Relaxed structures: TaGaAs

In TaGaAs, every Ta atom was replaced by Ti, Mo or Hf. Each began in the structure of TaGaAs, and the atoms and the lattice relaxed within its symmetry.

TaGaAs (P4/nmm), relaxed in r2SCAN (our DFT code):
{"group": "P4/nmm", "origin": 2, "cell": {"a": 3.543, "c": 8.061}, "sites": [["As", "2c", 0.25, 0.25, 0.3864], ["Ga", "2a", 0.25, 0.75, 0], ["Ta", "2c", 0.25, 0.25, 0.7308]]}

TaGaAs (P4/nmm), relaxed in PBEsol (our DFT code):
{"group": "P4/nmm", "origin": 2, "cell": {"a": 3.521, "c": 8.013}, "sites": [["As", "2c", 0.25, 0.25, 0.3885], ["Ga", "2a", 0.25, 0.75, 0], ["Ta", "2c", 0.25, 0.25, 0.7309]]}

TaGaAs (P4/nmm), relaxed in LDA (VASP):
{"group": "P4/nmm", "origin": 2, "cell": {"a": 3.5, "c": 7.964}, "sites": [["As", "2c", 0.25, 0.25, 0.3876], ["Ga", "2a", 0.25, 0.75, 0], ["Ta", "2c", 0.25, 0.25, 0.7316]]}

TaGaAs (P4/nmm), relaxed in r2SCAN+SOC (our DFT code):
{"group": "P4/nmm", "origin": 2, "cell": {"a": 3.542, "c": 8.061}, "sites": [["As", "2c", 0.25, 0.25, 0.3861], ["Ga", "2a", 0.25, 0.75, 0], ["Ta", "2c", 0.25, 0.25, 0.7309]]}

TiGaAs (P4/nmm), relaxed in PBEsol (our DFT code):
{"group": "P4/nmm", "origin": 2, "cell": {"a": 3.586, "c": 7.609}, "sites": [["As", "2c", 0.25, 0.25, 0.3571], ["Ga", "2a", 0.25, 0.75, 0], ["Ti", "2c", 0.25, 0.25, 0.7147]]}

TiGaAs (P4/nmm), relaxed in LDA (VASP):
{"group": "P4/nmm", "origin": 2, "cell": {"a": 3.555, "c": 7.549}, "sites": [["As", "2c", 0.25, 0.25, 0.3575], ["Ga", "2a", 0.25, 0.75, 0], ["Ti", "2c", 0.25, 0.25, 0.7155]]}

TiGaAs (P4/nmm), relaxed in r2SCAN+SOC (our DFT code):
{"group": "P4/nmm", "origin": 2, "cell": {"a": 3.612, "c": 7.708}, "sites": [["As", "2c", 0.25, 0.25, 0.3554], ["Ga", "2a", 0.25, 0.75, 0], ["Ti", "2c", 0.25, 0.25, 0.7148]]}

MoGaAs (P4/nmm), relaxed in PBEsol (our DFT code):
{"group": "P4/nmm", "origin": 2, "cell": {"a": 3.447, "c": 7.789}, "sites": [["As", "2c", 0.25, 0.25, 0.3917], ["Ga", "2a", 0.25, 0.75, 0], ["Mo", "2c", 0.25, 0.25, 0.734]]}

MoGaAs (P4/nmm), relaxed in LDA (VASP):
{"group": "P4/nmm", "origin": 2, "cell": {"a": 3.425, "c": 7.751}, "sites": [["As", "2c", 0.25, 0.25, 0.3914], ["Ga", "2a", 0.25, 0.75, 0], ["Mo", "2c", 0.25, 0.25, 0.7345]]}

MoGaAs (P4/nmm), relaxed in r2SCAN+SOC (our DFT code):
{"group": "P4/nmm", "origin": 2, "cell": {"a": 3.478, "c": 7.81}, "sites": [["As", "2c", 0.25, 0.25, 0.39], ["Ga", "2a", 0.25, 0.75, 0], ["Mo", "2c", 0.25, 0.25, 0.7334]]}

HfGaAs (P4/nmm), relaxed in PBEsol (our DFT code):
{"group": "P4/nmm", "origin": 2, "cell": {"a": 3.705, "c": 7.97}, "sites": [["As", "2c", 0.25, 0.25, 0.3597], ["Ga", "2a", 0.25, 0.75, 0], ["Hf", "2c", 0.25, 0.25, 0.7146]]}

HfGaAs (P4/nmm), relaxed in LDA (VASP):
{"group": "P4/nmm", "origin": 2, "cell": {"a": 3.674, "c": 7.896}, "sites": [["As", "2c", 0.25, 0.25, 0.3598], ["Ga", "2a", 0.25, 0.75, 0], ["Hf", "2c", 0.25, 0.25, 0.7155]]}

HfGaAs (P4/nmm), relaxed in r2SCAN+SOC (our DFT code):
{"group": "P4/nmm", "origin": 2, "cell": {"a": 3.725, "c": 8.078}, "sites": [["As", "2c", 0.25, 0.25, 0.3596], ["Ga", "2a", 0.25, 0.75, 0], ["Hf", "2c", 0.25, 0.25, 0.7147]]}

MoGaAs (P4/nmm), held on the lattice of TaGaAs, relaxed in r2SCAN (our DFT code):
{"group": "P4/nmm", "origin": 2, "cell": {"a": 3.543, "c": 8.061}, "sites": [["As", "2c", 0.25, 0.25, 0.3891], ["Ga", "2a", 0.25, 0.75, 0], ["Mo", "2c", 0.25, 0.25, 0.7336]]}

MoGaAs (P4/nmm), held on the lattice of TaGaAs, relaxed in PBEsol (our DFT code):
{"group": "P4/nmm", "origin": 2, "cell": {"a": 3.521, "c": 8.013}, "sites": [["As", "2c", 0.25, 0.25, 0.3909], ["Ga", "2a", 0.25, 0.75, 0], ["Mo", "2c", 0.25, 0.25, 0.7342]]}

MoGaAs (P4/nmm), held on the lattice of TaGaAs, relaxed in LDA (VASP):
{"group": "P4/nmm", "origin": 2, "cell": {"a": 3.5, "c": 7.963}, "sites": [["As", "2c", 0.25, 0.25, 0.3905], ["Ga", "2a", 0.25, 0.75, 0], ["Mo", "2c", 0.25, 0.25, 0.7347]]}

MoGaAs (P4/nmm), held on the lattice of TaGaAs, relaxed in r2SCAN+SOC (our DFT code):
{"group": "P4/nmm", "origin": 2, "cell": {"a": 3.542, "c": 8.061}, "sites": [["As", "2c", 0.25, 0.25, 0.3891], ["Ga", "2a", 0.25, 0.75, 0], ["Mo", "2c", 0.25, 0.25, 0.7336]]}
